Relaxed structures: CuInSSe

Films of CuInSSe with (010) faces were cut to different thicknesses. Each has the bulk's composition, and bare surfaces. Indices refer to the conventional cell of the ordered crystal (Cc). The in-plane lattice was held at the bulk's, and all atoms relaxed.

The (010) surface of CuInSSe (Cc), 4.1 Å film, relaxed in PBE (VASP):
8
Lattice="7.0397 0 0 -2.3819 6.6172 0 0 0 15.3084" pbc="T T F"
S 4.025 3.707 6.443
Se -0.864 6.536 6.537
In 2.219 2.29 7.267
Cu 3.909 5.664 7.471
Cu 5.1 2.356 7.837
In 1.028 5.599 8.041
Se 0.327 3.227 8.771
S 5.216 0.398 8.866

The (010) surface of CuInSSe (Cc), 12.2 Å film, relaxed in PBE (VASP):
24
Lattice="7.0397 0 0 -2.3819 6.6172 0 0 0 23.4086" pbc="T T F"
S 4.222 3.518 6.48
Se -0.705 6.547 6.489
In 2.191 2.402 7.122
Cu 4.234 5.594 7.259
Cu 5.043 2.477 8.322
S 5.256 0.174 8.591
In 0.526 5.804 8.686
Se 0.379 3.187 8.823
Se 3.975 3.251 10.52
In 4.056 5.891 10.675
S 1.796 0.1 10.793
Cu 1.66 2.412 10.812
S 0.605 3.409 12.615
Cu 0.469 5.72 12.597
In 5.246 2.583 12.734
Se 2.784 6.559 12.889
Se -0.812 6.496 14.585
In 1.717 2.496 14.723
S 4.065 3.483 14.817
Cu 3.852 5.786 15.086
Cu 5.424 2.286 16.149
In 1 5.71 16.286
S 5.413 0.21 16.928
Se 0.486 3.238 16.92
